WTa3S7Se (Pm)

This crystal was modelled from WMo3S7Se (Pm; itself made from MoS2 by substitution) by replacing Mo by Ta.

PBE+D3(BJ): plane-wave DFT (GPAW), gave the structure

Computing times, on virtual CPUs of a shared server
Method | k-points | One run
PBE+D3(BJ) (GPAW) | 6×10×3 | 4.6 min on 8 CPUs
One run is the wall time to compute the 12-atom cell from scratch, at fixed geometry with those k-points, plus any analysis of its bands, orbitals and charges, which differs between methods.

The density of states is a broadened average over interpolated bands, and can be 20% or more from the value at the Fermi level itself. The formation energy's elemental references include the S8 molecule.

The crystal is monoclinic, Pm (No. 6), with a = 5.691 Å, b = 3.282 Å, c = 12.108 Å, β = 90.0°. Its sites are S 1a (0.666, 0, 0.6214), 1b (0.837, 1/2, 0.3749), 1a (0.667, 0, 0.8818), 1b (0.837, 1/2, 0.1159), 1b (0.166, 1/2, 0.6219), 1b (0.166, 1/2, 0.8818), 1a (0.329, 0, 0.1217); Se 1a (0.330, 0, 0.3860); Ta 1a (0.675, 0, 0.2451), 1b (0.832, 1/2, 0.7516), 1a (0.334, 0, 0.7519); W 1b (0.160, 1/2, 0.2459).

Property | PBE+D3(BJ)
Formation energy (eV/atom) | −1.077
Volume per atom (Å³) | 18.84
Density of states within 0.4 eV of E_F (states/eV per atom) | 0.51

It has no band gap in PBE+D3(BJ).